Magnetic moments of Eu2Ni12As4P3 (P-6)

The starting structure is that of Pr2Ni12As7 (P-6), with Pr replaced by Eu, and the As on one of its sites replaced by P.

Method
VASP relaxed the atoms and the lattice in PBE+U, with PBE PAW potentials (P, Ni_pv, As, Eu), a 520 eV cutoff, Gaussian smearing of 0.1 eV, U = 6 eV on Eu f and 3×3×7 k-points along the computed cell's own vectors. The spins are collinear and spin–orbit coupling is left out, so no moment has an orbital part. An atom's moment is the part within a sphere round it, so the atoms' moments needn't add up to the cell's. In a test, a search of spin orders like the one below ended with antiparallel spins for three in four known antiferromagnets, and with parallel ones for seven in eight ferromagnets.

Computing times, on virtual CPUs of a shared Intel Xeon server
Method | k-points | Work | Runs | Total CPU time
PBE+U (VASP) | 3×3×7 | 1 cell of 21 atoms, relaxed | 7 | 45 h
A total includes any relaxation, mostly from another method's geometry, and further runs for band edges, spin states, other properties or references, whose cells and meshes can differ.

The PBE+U formation energy is against the pure elements, each relaxed by the same method, and has no fitted corrections. In a test on known compounds, such values lay typically 0.05 eV per atom from measured enthalpies, and over 0.18 in one case of ten. It doesn't show whether the crystal is stable against other compounds.

Structure
The crystal is hexagonal, P-6 (No. 174), with a = 9.317 Å, c = 3.812 Å. These and the sites are of the conventional cell, and the computed one has 21 atoms.

Element | Site | Position | Spin moment in PBE+U (μB)
P | 3j | 0.0769, 0.6357, 0 | 0.01
Ni | 3k | 0.2470, 0.2968, 1/2 | 0.01
Ni | 3j | 0.0984, 0.4014, 0 | −0.01
Ni | 3k | 0.5533, 0.1177, 1/2 | 0.00
Ni | 3j | 0.3873, 0.2153, 0 | 0.00
As | 1e | 2/3, 1/3, 0 | 0.00
As | 3k | 0.2676, 0.0382, 1/2 | −0.01
Eu | 1a | 0, 0, 0 | 6.67
Eu | 1d | 1/3, 2/3, 1/2 | −6.64

Results
Property | Method and value
Net spin moment of the 21-atom cell | PBE+U gives 0.08 μB
Formation energy | PBE+U gives −0.537 eV/atom
Volume | PBE+U gives 13.65 Å³ per atom

In PBE+U the state given has antiparallel spins that cancel, and no gap or one of under 0.1 eV. Its spins started with sizes of 7 μB on Eu. The crystal was first relaxed from a start with the spin of Eu opposed to those of the 3d metals, and two other patterns of signs were then tried at that geometry. The lower lay 3 meV per atom of Eu below the first state, so it was relaxed in its turn and is the one given. The first had parallel spins, with a net moment of 14.23 μB for this cell. So small a difference leaves the true order open. The relaxation kept the symmetry of the atoms and their starting spins. Any distortions of under 0.02 Å were then averaged out.